Y3GaSc6N10 (Pm)

This crystal was built from Y2Sc3N5 (C2/m; itself made from ScN by substitution) by replacing 25% of the Y by Ga in an ordered pattern.

How was it computed?
VASP relaxed the cell in PBEsol, with PBE PAW potentials (N, Sc_sv, Ga_d, Y_sv), a 520 eV cutoff, Gaussian smearing of 0.02 eV. That geometry also served for the hybrid HSEsol (VASP). A copy was also relaxed with the machine-learned potential PET-MAD-S 1.6.

Computing times, on virtual CPUs of a shared server
Method | k-points | One run
PBEsol (VASP) | 4×3×3 | 4.4 min on 2 CPUs
TPSS (VASP) | 4×3×3 | 5.6 min on 4 CPUs
HSEsol (VASP) | 2×2×2 | 12 min on 8 CPUs
PET-MAD-S 1.6 | n/a | 1.3 s on 1 CPU
One run is the wall time to compute the 20-atom cell from scratch, at fixed geometry with those k-points, plus any analysis of its bands, orbitals and charges, which differs between methods.

Where are the atoms?
The crystal is monoclinic (Pm). Its primitive cell in extended XYZ format, in Å:
20
Lattice="0 -4.598 0 5.1374 0 -5.1589 5.0881 0 5.1094" pbc="T T T"
N 1.492 0 -0.635
N 6.764 -2.299 -0.594
N 8.653 0 0.44
N 3.479 -2.299 0.529
N 5.642 0 1.355
N 5.669 -2.299 -3.699
N 2.667 0 2.59
N 7.647 -2.299 2.527
N 4.543 0 -1.541
N 4.549 -2.299 3.645
Sc 6.708 0 -0.519
Sc 1.512 -2.299 -0.524
Sc 3.598 0 0.519
Sc 8.69 -2.299 0.443
Sc 7.63 0 2.546
Sc 2.603 -2.299 2.599
Ga 4.479 0 3.704
Y 4.608 -2.299 -1.541
Y 5.676 0 -3.642
Y 5.596 -2.299 1.571

What does the calculation predict?
Property | PBEsol | HSEsol | PET-MAD-S 1.6
Band gap (eV) | 0.23 | 1.22 | n/a
Formation energy (eV/atom) | −1.756 | n/a | −1.877
Volume per atom (Å³) | 12.07 | n/a | 12.27

What is known of its stability?
At 0 K, PET-MAD-S 1.6 finds it unstable, with imaginary vibration at the zone centre (down to 148i cm⁻¹). Its PBEsol energy of mixing from Y2Sc3N5 and Ga2Sc3N5 in the C2/m structure is +23 meV/atom.